Crystal record: Mg2Nd5Ni2In2 (Pbam)

The starting structure is that of Tm5Ni2In4 (Pbam), with Tm replaced by Nd, and the In on one of its sites replaced by Mg.

Method
VASP relaxed the atoms and the lattice in PBE, with PBE PAW potentials (Mg, Ni_pv, In_d, Nd_3), a 520 eV cutoff, Gaussian smearing of 0.1 eV and 3×2×7 k-points along the computed cell's own vectors. The spins are collinear and spin–orbit coupling is left out, so no moment has an orbital part. An atom's moment is the part within a sphere round it, so the atoms' moments needn't add up to the cell's.

Computing times, on virtual CPUs of a shared Intel Xeon server
Method | k-points | Work | Runs | Total CPU time
PBE (VASP) | 3×2×7 | 1 cell of 22 atoms, relaxed | 5 | 12 h
A total includes any relaxation, mostly from another method's geometry, and further runs for band edges, spin states, other properties or references, whose cells and meshes can differ.

The 4f electrons of Nd are frozen in the core, as in Nd³⁺, so no computed moment includes theirs. By Hund's rules the free ion has 3.27 μB, from spin and orbit together, and a crystal's field can lower that. The PBE formation energy is against the pure elements, each relaxed by the same method, and has no fitted corrections. In a test on known compounds, such values lay typically 0.05 eV per atom from measured enthalpies, and over 0.18 in one case of ten. It doesn't show whether the crystal is stable against other compounds.

Results
Net spin moment of the 22-atom cell, without the 4f electrons of Nd: PBE gives 0.00 μB
Formation energy: PBE gives −0.357 eV/atom
Volume: PBE gives 25.83 Å³ per atom

In PBE the state given has no atom with a moment of 0.1 μB or more, and no gap or one of under 0.1 eV. Its spins started with sizes of 1.5 μB on Ni. The crystal was first relaxed from a start with parallel spins, and two other patterns of signs were then tried at that geometry. Both ended with much the same moments as the first. An order that wasn't tried may lie lower. The relaxation kept the symmetry of the atoms and their starting spins. Any distortions of under 0.02 Å were then averaged out.

Structure
The crystal is orthorhombic (Pbam). Its 22-atom cell in POSCAR format:
Mg2Nd5Ni2In2
1.0
8.2079 0 0
0 18.6451 0
0 0 3.7133
Mg Ni In Nd
4 4 4 10
Direct
0.5601 0.6522 0.5
0.4399 0.3478 0.5
0.9399 0.1522 0.5
0.0601 0.8478 0.5
0.5301 0.1973 0.5
0.4699 0.8027 0.5
0.9699 0.6973 0.5
0.0301 0.3027 0.5
0.714 0.9292 0.5
0.286 0.0708 0.5
0.786 0.4292 0.5
0.214 0.5708 0.5
0.5 0.5 0
0 0 0
0.754 0.2779 0
0.246 0.7221 0
0.746 0.7779 0
0.254 0.2221 0
0.6131 0.088 0
0.3869 0.912 0
0.8869 0.588 0
0.1131 0.412 0

Spin moments in μB, without the 4f electrons of Nd, in the same order of atoms:
PBE: 0.00 0.00 0.00 0.00 0.00 0.00 0.00 0.00 0.00 0.00 0.00 0.00 0.00 0.00 0.00 0.00 0.00 0.00 0.00 0.00 0.00 0.00